Relaxed structures: Pb2Bi2Te5

In Pb2Bi2Te5, every Bi atom was replaced by Sc, Ga or Sb. Each began in the structure of Pb2Bi2Te5, and the atoms and the lattice relaxed within its symmetry.

Pb2Sb2Te5 (Cm), unstable to distortion according to a learned potential, relaxed in PBEsol:
{"group": "Cm", "cell": {"a": 13.871, "b": 6.236, "c": 9.796, "beta": 134.44}, "sites": [["Pb", "2a", 0.2143, 0.5, 0.8225], ["Pb", "2a", 0.4954, 0, 0.9759], ["Sb", "2a", 0.0945, 0, 0.412], ["Sb", "2a", 0.3849, 0.5, 0.5941], ["Te", "2a", 0.0125, 0, 0.0058], ["Te", "2a", 0.1023, 0.5, 0.4026], ["Te", "2a", 0.1922, 0, 0.7889], ["Te", "2a", 0.3149, 0.5, 0.2253], ["Te", "2a", 0.3892, 0, 0.5729]]}
